Relaxed structures: Zn5S3Se2

Biaxial strain was applied to Zn5S3Se2 in the (10-10) plane. Positive strain is tensile. Indices refer to the conventional cell of the ordered crystal (R3m). The atoms and the rest of the lattice relaxed, so that the only stress is the imposed one.

Zn5S3Se2 (R3m), -1.5% biaxial strain in the (10-10) plane, relaxed in LDA (VASP):
{"group": "Cm", "cell": {"a": 6.712, "b": 3.767, "c": 15.591, "beta": 98.13}, "sites": [["S", "2a", 0.0833, 0, 0.2492], ["S", "2a", 0.193, 0.5, 0.0554], ["S", "2a", 0.4737, 0, 0.4421], ["Se", "2a", 0.214, 0, 0.6459], ["Se", "2a", 0.454, 0.5, 0.8556], ["Zn", "2a", 0.0081, 0, 0.0108], ["Zn", "2a", 0.0248, 0.5, 0.5897], ["Zn", "2a", 0.1292, 0, 0.3972], ["Zn", "2a", 0.2385, 0.5, 0.2038], ["Zn", "2a", 0.2648, 0, 0.8002]]}

Zn5S3Se2 (R3m), +1.5% biaxial strain in the (10-10) plane, relaxed in LDA (VASP):
{"group": "Cm", "cell": {"a": 6.543, "b": 3.882, "c": 16.058, "beta": 97.93}, "sites": [["S", "2a", 0.0122, 0.5, 0.5566], ["S", "2a", 0.3221, 0, 0.9435], ["S", "2a", 0.4163, 0.5, 0.7497], ["Se", "2a", 0.0505, 0, 0.1437], ["Se", "2a", 0.2829, 0.5, 0.3533], ["Zn", "2a", 0.0013, 0, 0.9905], ["Zn", "2a", 0.2324, 0.5, 0.2008], ["Zn", "2a", 0.269, 0, 0.7972], ["Zn", "2a", 0.365, 0.5, 0.6038], ["Zn", "2a", 0.465, 0, 0.411]]}

Zn5S3Se2 (R3m), +3% biaxial strain in the (10-10) plane, relaxed in LDA (VASP):
{"group": "Cm", "cell": {"a": 6.466, "b": 3.94, "c": 16.292, "beta": 97.85}, "sites": [["S", "2a", 0.0051, 0.5, 0.556], ["S", "2a", 0.3283, 0, 0.943], ["S", "2a", 0.4154, 0.5, 0.7492], ["Se", "2a", 0.0535, 0, 0.1435], ["Se", "2a", 0.2828, 0.5, 0.353], ["Zn", "2a", 0.0047, 0, 0.991], ["Zn", "2a", 0.232, 0.5, 0.2012], ["Zn", "2a", 0.2718, 0, 0.7976], ["Zn", "2a", 0.3614, 0.5, 0.6041], ["Zn", "2a", 0.4616, 0, 0.4113]]}

Zn5S3Se2 (R3m), +3% biaxial strain in the (10-10) plane, other dimensions held, relaxed in LDA (VASP):
{"group": "Cm", "cell": {"a": 6.625, "b": 3.94, "c": 16.29, "beta": 97.79}, "sites": [["S", "2a", 0.0835, 0, 0.2504], ["S", "2a", 0.1783, 0.5, 0.0565], ["S", "2a", 0.4879, 0, 0.4436], ["Se", "2a", 0.2162, 0, 0.6465], ["Se", "2a", 0.4494, 0.5, 0.8559], ["Zn", "2a", 0.0343, 0.5, 0.5893], ["Zn", "2a", 0.1355, 0, 0.3963], ["Zn", "2a", 0.231, 0.5, 0.2028], ["Zn", "2a", 0.268, 0, 0.7993], ["Zn", "2a", 0.4991, 0.5, 0.0094]]}
